Relaxed structures: Ag4Si

In Ag4Si, one Si atom in 6 was replaced by Al or In. All runs used one cell of 30 atoms, in which the atoms and the lattice relaxed.

Ag4Si (Cc), relaxed in PBEsol:
{"group": "Cc", "cell": {"a": 7.667, "b": 7.666, "c": 5.694, "beta": 90.01}, "sites": [["Ag", "4a", 0.0505, 0.3101, 0.8423], ["Ag", "4a", 0.1897, 0.0504, 0.1577], ["Ag", "4a", 0.3101, 0.4496, 0.1576], ["Ag", "4a", 0.4496, 0.1896, 0.8424], ["Si", "4a", 0.2501, 0.2499, 0.4999]]}

Al substituting for Si in Ag4Si (Cc), 1 in 6, relaxed in PBEsol:
30
Lattice="5.4205 -5.4045 0.0004 -5.4246 -0.0037 -5.7203 5.417 5.4014 -5.7096" pbc="T T T"
Ag 3.427 1.298 -10.53
Ag 2.015 4.12 -10.52
Ag 0.724 1.415 -9.486
Ag -0.728 3.964 -9.455
Si 2.686 2.686 -8.56
Ag 1.39 -0.739 -7.68
Ag 6.828 -0.74 -7.664
Ag -1.403 0.748 -7.66
Ag 3.997 0.724 -7.689
Ag 1.308 -3.427 -6.624
Ag -1.263 -1.994 -6.625
Ag 4.117 -1.954 -6.617
Ag 1.279 1.95 -6.6
Ag 6.694 2.01 -6.602
Ag 4.087 3.393 -6.597
Si -0.014 -0.015 -5.693
Si 5.419 0.013 -5.729
Ag 1.955 -1.308 -4.826
Ag 7.399 -1.261 -4.813
Ag -1.985 1.284 -4.828
Ag 3.435 1.26 -4.799
Ag 4.662 -1.391 -3.773
Ag 0.72 1.429 -3.75
Ag 0.745 -3.997 -3.741
Ag -0.721 -1.447 -3.728
Si 2.724 -2.706 -2.86
Si 8.125 -2.697 -2.864
Ag 3.965 -4.699 -1.982
Ag 1.473 -0.709 -1.993
Al 0.003 -0.016 -0.019

Al substituting for Si in Ag4Si (Cc), 1 in 6, relaxed in r2SCAN (doubtful):
30
Lattice="5.506 -5.4895 0.0004 -5.5091 -0.0027 -5.7806 5.499 5.4829 -5.7684" pbc="T T T"
Ag 3.516 1.338 -10.635
Ag 2.008 4.163 -10.625
Ag 0.77 1.41 -9.593
Ag -0.771 4.051 -9.559
Si 2.725 2.724 -8.651
Ag 1.383 -0.791 -7.751
Ag 4.095 0.777 -7.76
Ag 6.915 -0.79 -7.735
Ag -1.409 0.793 -7.734
Ag 1.347 -3.517 -6.697
Ag -1.302 -1.992 -6.703
Ag 4.146 -1.948 -6.697
Ag 1.33 1.938 -6.679
Ag 6.813 2.007 -6.678
Ag 4.127 3.486 -6.673
Si -0.019 -0.012 -5.755
Si 5.505 0.003 -5.789
Ag 3.521 -4.166 -4.87
Ag 1.943 -1.353 -4.864
Ag 7.486 -1.302 -4.854
Ag 3.534 1.311 -4.842
Ag 0.793 -4.084 -3.791
Ag -0.773 -1.443 -3.777
Ag 4.695 -1.392 -3.824
Ag 0.774 1.414 -3.799
Si 2.767 -2.747 -2.89
Si 8.248 -2.741 -2.895
Ag 4.056 -4.735 -1.993
Ag 1.462 -0.76 -1.999
Al 0.001 -0.016 -0.015

Al substituting for Si in Ag4Si (Cc), 1 in 6, relaxed in HSE06 (doubtful: the cells may differ in a second way, such as a distortion that only some of them made, so their differences needn't come from the stated change):
30
Lattice="5.5405 -5.5205 0.0005 -5.5448 -0.0037 -5.8105 5.532 5.5126 -5.7949" pbc="T T T"
Ag 3.545 1.345 -10.676
Ag 2.01 4.181 -10.668
Ag 0.781 1.42 -9.648
Ag -0.788 4.07 -9.61
Si 2.74 2.738 -8.689
Ag 1.392 -0.803 -7.787
Ag 6.951 -0.807 -7.766
Ag -1.422 0.805 -7.767
Ag 4.121 0.788 -7.792
Ag 1.356 -3.543 -6.735
Ag -1.317 -1.994 -6.742
Ag 4.17 -1.952 -6.735
Ag 1.336 1.937 -6.717
Ag 6.862 2.004 -6.715
Ag 4.151 3.511 -6.711
Si -0.021 -0.014 -5.786
Si 5.538 0.003 -5.816
Ag 1.945 -1.358 -4.884
Ag 7.522 -1.312 -4.872
Ag -1.989 1.328 -4.89
Ag 3.566 1.322 -4.861
Ag 0.81 -4.107 -3.813
Ag -0.787 -1.452 -3.802
Ag 4.715 -1.4 -3.849
Ag 0.786 1.418 -3.822
Si 2.786 -2.761 -2.908
Si 8.297 -2.758 -2.909
Ag 4.076 -4.755 -1.998
Ag 1.473 -0.775 -2.005
Al 0.002 -0.015 -0.016
